Computed properties of PbCdZn6Se8 (P-42m)

The starting structure is that of CdZn3S4 (P-43m), with half of the Cd replaced by Pb and S replaced by Se in one ordered arrangement.

Method
Our DFT code relaxed the cell in HSE06, with our DFT code's soft PAW datasets, plane waves to 420 eV, Gaussian smearing of 0.02 eV. That geometry also served for PBEsol+U (VASP; U = 5 eV on Zn d). A copy was also relaxed with r2SCAN (our DFT code).

Computing times, on virtual CPUs of a shared AMD EPYC server
Method | k-points | One run
HSE06 (our DFT code) | 4×4×2 | 96 s on 4 CPUs
HSE06 (VASP) | 3×3×2 | not given
r2SCAN (our DFT code) | 4×4×2 | 64 s on 1 CPU
PBEsol+U (VASP) | 4×4×2 | not given
mBJ (VASP) | 4×4×2 | not given
LMBJ (VASP) | 4×4×2 | not given
HSE12s (VASP) | 2×2×1 | not given
One run is the wall time to compute the 16-atom cell from scratch, at fixed geometry with those k-points, plus any analysis of its bands, orbitals and charges, which differs between methods. Semilocal runs correct the energies, forces and stresses of HSE06 (VASP) for a coarse k-mesh, and a single run's time leaves them out.

Spin-orbit coupling is left out of the properties listed below, though the crystal holds Pb.

Properties
Band gap (eV): HSE06 gives 1.00, r2SCAN gives 0.63, PBEsol+U gives 0.26
Formation energy (eV/atom): HSE06 gives −0.742, r2SCAN gives −0.724
Volume per atom (Å³): HSE06 gives 25.71, r2SCAN gives 25.32
Harmonic-mean electron mass (m_e): r2SCAN gives 0.216
Harmonic-mean hole mass (m_e): r2SCAN gives 0.73

In HSE06 the gap is indirect; the conduction edge is mainly Zn s and Se s. LMBJ in the program VASP disagrees on the band gap, giving 1.44 eV. mBJ in the program VASP disagrees on the band gap, giving 1.42 eV.

Stability
At 0 K, PBEsol in our DFT code finds it unstable against strain.

Structure
The crystal is tetragonal (P-42m). Its primitive cell in extended XYZ format, in Å:
16
Lattice="5.902 0 0 0 5.902 0 0 0 11.8088" pbc="T T T"
Zn 2.951 2.951 0
Zn 2.951 0 3.045
Zn 0 2.951 3.045
Zn 2.951 2.951 5.904
Zn 2.951 0 8.764
Zn 0 2.951 8.764
Se 4.258 1.644 1.689
Se 4.374 4.374 4.416
Se 1.644 4.258 1.689
Se 1.528 1.528 4.416
Se 4.374 1.528 7.393
Se 4.258 4.258 10.119
Se 1.528 4.374 7.393
Se 1.644 1.644 10.119
Cd 0 0 5.904
Pb 0 0 0